Monoclinic BaSr3CaTe5 from first principles

BaSr3CaTe5 was modelled from BaCa4Te5 (C2/m) by replacing 75% of the Ca by Sr in an ordered pattern.

The geometry is from PBEsol (our DFT code, 420 eV cutoff) under symmetry constraints. Single-point runs followed with the hybrid HSE06 (VASP). Values from the machine-learned potential MACE-MPA-0 follow a separate relaxation.

Computing times, on virtual CPUs of a shared AMD EPYC server
Method | k-points | One run
PBEsol (our DFT code) | 6×6×6 | 3.6 min on 1 CPU
r2SCAN (our DFT code) | 6×6×6 | 1.9 min on 2 CPUs
HSE06 (VASP) | 3×3×3 | not given
MACE-MPA-0 | n/a | under 1 s on 1 CPU
One run is the wall time to compute the 10-atom cell from scratch, at fixed geometry with those k-points, plus any analysis of its bands, orbitals and charges, which differs between methods.

Spin-orbit coupling is left out of the properties listed below, though the crystal holds Te.

The crystal is monoclinic, Cm (No. 8), with a = 15.505 Å, b = 4.678 Å, c = 11.461 Å, β = 119.5°. Its sites are Sr 2a (0.7970, 0, 0.2032), 2a (0.2028, 0, 0.7934), 2a (0.5963, 0, 0.4025); Ca 2a (0.4018, 0, 0.6002); Te 2a (0.9952, 0, 0.5038), 2a (0.8025, 0, 0.6892), 2a (0.2053, 0, 0.3146), 2a (0.6023, 0, 0.8884), 2a (0.3946, 0, 0.1038); Ba 2a (0.0022, 0, 0.0008).

At 0 K, PBEsol finds no imaginary vibration at the zone centre. Its PBEsol energy of mixing from BaCa4Te5 and BaSr4Te5 in the C2/m structure is +4 meV/atom.

Property | Method and value
Band gap (eV) | PBEsol gives 1.46, HSE06 gives 2.25
Formation energy (eV/atom) | PBEsol gives −1.723, MACE-MPA-0 gives −1.746
Volume per atom (Å³) | PBEsol gives 36.16, MACE-MPA-0 gives 38.11
Mean static permittivity | PBEsol gives 12.2
Bulk modulus (GPa) | MACE-MPA-0 gives 34
Harmonic-mean hole mass (m_e) | PBEsol gives 0.33

In PBEsol the gap is indirect; the valence edge is mainly Te p; the conduction edge is mainly Sr d and Ba d.